Tetragonal CoAuSn from first principles

CoAuSn was built from CuAuSn (I4/mmm) by replacing Cu by Co.

The geometry is from r2SCAN (our DFT code, 500 eV cutoff) under symmetry constraints. Values from the hybrid HSE06 (our DFT code), PBEsol (our DFT code) and the machine-learned potential MACE-MPA-0 follow a separate relaxation.

Computing times, on virtual CPUs of a shared AMD EPYC server
Method | k-points | One run
r2SCAN (our DFT code) | 10×10×10 | 83 s on 1 CPU
PBEsol (our DFT code) | 10×10×10 | 54 s on 1 CPU
LAK (VASP) | 10×10×10 | not given
HSE06 (our DFT code) | 8×8×8 | 79 s on 8 CPUs
MACE-MPA-0 | n/a | under 1 s on 1 CPU
PBEsol+DMFT (w2dynamics) | 10×10×10 | not given
One run is the wall time to compute the 6-atom cell from scratch, at fixed geometry with those k-points, plus any analysis of its bands, orbitals and charges, which differs between methods. DMFT's k-points and times are for primitive cells, which can have fewer atoms, and one run covers its bands and all the iterations of its loop.

The properties listed below are for a state with no moment on Co. HSE06 tends to make a metal's bands too wide and its moments too large, so a GGA is often nearer to measurement. The density of states is a broadened average over interpolated bands, and can be 20% or more from the value at the Fermi level itself.

The crystal is tetragonal, I4/mmm (No. 139), with a = 4.052 Å, c = 12.441 Å. Its sites are Co 4c (0, 1/2, 0); Sn 4e (0, 0, 0.3604); Au 4e (0, 0, 0.1371).

At 0 K, r2SCAN finds no imaginary vibration at the zone centre, though MACE-MPA-0 finds a vibration that is very soft or unstable. In r2SCAN it is unstable against its elements.

Property | Method and value
Formation energy (eV/atom) | r2SCAN gives 0.167, HSE06 gives 0.303, PBEsol gives 0.003, MACE-MPA-0 gives 0.062
Volume per atom (Å³) | r2SCAN gives 17.02, HSE06 gives 16.96, PBEsol gives 16.73, MACE-MPA-0 gives 17.57
Bulk modulus (GPa) | PBEsol gives 138, MACE-MPA-0 gives 92
Density of states at E_F (states/eV per atom) | r2SCAN gives 0.68, HSE06 gives 0.38, PBEsol gives 0.83
Shear modulus (GPa) | PBEsol gives 31, MACE-MPA-0 gives 21
Highest phonon at Γ (cm⁻¹) | r2SCAN gives 220, HSE06 gives 226, PBEsol gives 223, MACE-MPA-0 gives 184

It has no band gap in r2SCAN, and the states at the Fermi level are mainly Co d. It has none in HSE06 either. Dynamical mean-field theory (PBEsol+DMFT in w2dynamics; U = 7.3 eV and J = 0.88 eV on Co d) describes the paramagnet at 600 K. Such results depend on U and J. The paramagnet is a Fermi liquid. It has a mass enhancement of 1.7 and no large unscreened d moment.